Relaxed structures: MnBi2Te4

In MnBi2Te4, every Te atom was replaced by S or Se. Each began in the structure of MnBi2Te4, and the atoms and the lattice relaxed within its symmetry.

MnBi2Te4 (R-3m), spin-polarized, relaxed in rev-vdW-DF2 (VASP):
{"group": "R-3m", "cell": {"a": 4.318, "c": 41.027}, "sites": [["Bi", "6c", 0, 0, 0.4226], ["Mn", "3a", 0, 0, 0], ["Te", "6c", 0, 0, 0.1325], ["Te", "6c", 0, 0, 0.2966]]}

MnBi2Te4 (R-3m), spin-polarized, relaxed in vdW-DF2 (SIESTA):
{"group": "R-3m", "cell": {"a": 4.522, "c": 42.836}, "sites": [["Bi", "6c", 0, 0, 0.4226], ["Mn", "3a", 0, 0, 0], ["Te", "6c", 0, 0, 0.1311], ["Te", "6c", 0, 0, 0.2968]]}

MnBi2S4 (R-3m), spin-polarized, relaxed in vdW-DF2 (SIESTA):
{"group": "R-3m", "cell": {"a": 4.085, "c": 37.956}, "sites": [["Bi", "6c", 0, 0, 0.4233], ["Mn", "3a", 0, 0, 0], ["S", "6c", 0, 0, 0.1305], ["S", "6c", 0, 0, 0.2973]]}

MnBi2Se4 (R-3m), spin-polarized, relaxed in vdW-DF2 (SIESTA):
{"group": "R-3m", "cell": {"a": 4.253, "c": 39.735}, "sites": [["Bi", "6c", 0, 0, 0.4232], ["Mn", "3a", 0, 0, 0], ["Se", "6c", 0, 0, 0.1311], ["Se", "6c", 0, 0, 0.2971]]}
